Tetragonal Sc4La from first principles

This crystal was modelled from Mg4La (I4/m) by replacing Mg by Sc.

Structure relaxed by PBEsol in our DFT code. Relaxed separately: the machine-learned potential PET-MAD-S 1.6.

Computing times, on virtual CPUs of a shared AMD EPYC server
Method | k-points | One run
PBEsol (our DFT code) | 8×8×8 | 35 s on 1 CPU
r2SCAN (our DFT code) | 8×8×8 | 48 s on 1 CPU
MS1 (VASP) | 8×8×8 | not given
HSE06 (our DFT code) | 7×7×7 | 42 s on 4 CPUs
PET-MAD-S 1.6 | n/a | under 1 s on 1 CPU
One run is the wall time to compute the 5-atom cell from scratch, at fixed geometry with those k-points, plus any analysis of its bands, orbitals and charges, which differs between methods.

The plasma energy is the unscreened one, from the bands' slopes on the Fermi surface, which was sampled on a fine grid of its own, and not on the k-mesh. It is not the plasmon's energy, which is shifted by transitions between bands. Among metals that have been measured, Drude fits to optical data mostly come within 10% of such values for simple and noble metals. They are up to about 40% lower for transition metals and their compounds, and lower still for strongly correlated ones. The mean over directions is a root mean square. The product ρλ of resistivity and mean free path follows from the Fermi surface alone, which was sampled on a fine grid of its own, and not on the k-mesh. It assumes one mean free path λ for all electrons, and gives neither ρ nor λ by itself. The smaller it is, the less resistivity a thin film's or wire's surfaces add. As a guide to real films it is rough: among metals that have been measured, fits to resistivity against thickness match it for some, and are larger for most, at times tenfold. The mean over directions is a harmonic one.

data_Sc4La
_symmetry_space_group_name_H-M 'I4/m'
_symmetry_Int_Tables_number 87
_cell_length_a 7.364
_cell_length_b 7.364
_cell_length_c 4.709
_cell_angle_alpha 90
_cell_angle_beta 90
_cell_angle_gamma 90
loop_
_atom_site_label
_atom_site_fract_x
_atom_site_fract_y
_atom_site_fract_z
Sc1 0.1975 0.4026 0
La1 0 0 0

Method | Formation energy (eV/atom) | Volume per atom (Å³) | Drude plasma energy (mean over directions), in eV | Resistivity times mean free path, ρλ (mean over directions), in 10⁻¹⁶ Ω m²
PBEsol | 0.074 | 25.54 | 2.82 | 14.9
PET-MAD-S 1.6 | 0.086 | 27.27 | n/a | n/a

It has no band gap in PBEsol, and the states at the Fermi level are mainly Sc d. It has none in HSE06 either. LDA in the program GPAW has no result, as it didn't converge within the allowed steps.

At 0 K, PBEsol finds no imaginary vibration in a supercell of 40 atoms, though r2SCAN in our DFT code finds an imaginary vibration in a supercell of 40 atoms, which may only come from too few k-points. In PBEsol it is unstable against its elements.